Trigonal B2AlAsSb2 from first principles

B2AlAsSb2 was derived from Ga2AlAsSb2 (P3m1; itself made from GaSb by substitution) by replacing Ga by B.

The DFT code relaxed the cell in PBEsol, with the DFT code's soft PAW datasets, plane waves to 420 eV, Gaussian smearing of 0.1 eV. That geometry also served for the hybrid HSEsol. A copy was also relaxed with the machine-learned potential PET-OMat-S and r2SCAN.

Computing times, on virtual CPUs of a shared Intel Xeon (Granite Rapids) server
Method | k-points | One run
PBEsol | 8×8×3 | 38 s on 1 CPU
r2SCAN | 8×8×3 | 22 s on 1 CPU
HSEsol | 5×5×2 | 2.5 min on 1 CPU
PET-OMat-S | n/a | under 1 s on 1 CPU
One run is the wall time to compute the 6-atom cell from scratch, at fixed geometry with those k-points, plus any analysis of its bands, orbitals and charges, which differs between methods.

The HSEsol k-mesh misses a band edge, which was reached by a step of 0.19 eV along the PBEsol bands.

The crystal is trigonal (P3m1). Its primitive cell in extended XYZ format, in Å:
6
Lattice="3.785 0 0 -1.8925 3.2779 0 0 0 9.4595" pbc="T T T"
Al 0 2.185 3.036
B 0 0 9.456
B 1.892 1.093 6.461
As 0 0 2.08
Sb 1.892 1.093 8.725
Sb 0 2.185 5.715

Al has 3 As at 2.39 and 1 Sb at 2.68 Å.

Band gap (eV): PBEsol gives 0.59, HSEsol gives 1.19, r2SCAN gives 0.90
Formation energy (eV/atom): PBEsol gives 0.166, PET-OMat-S gives 0.161, r2SCAN gives 0.073
Volume per atom (Å³): PBEsol gives 19.56, PET-OMat-S gives 20.20, r2SCAN gives 19.82
Bulk modulus (GPa): PBEsol gives 89, PET-OMat-S gives 83, r2SCAN gives 90
Harmonic-mean hole mass (m_e): r2SCAN gives 0.22
Shear modulus (GPa): PBEsol gives 62, PET-OMat-S gives 60, r2SCAN gives 67
Highest TO phonon at Γ (cm⁻¹): PBEsol gives 609, PET-OMat-S gives 598, r2SCAN gives 608

In PBEsol the gap is indirect; the valence edge is mainly As p, B p and Sb p.

At 0 K, PBEsol finds no imaginary vibration at the zone centre. In PBEsol it is unstable against its elements.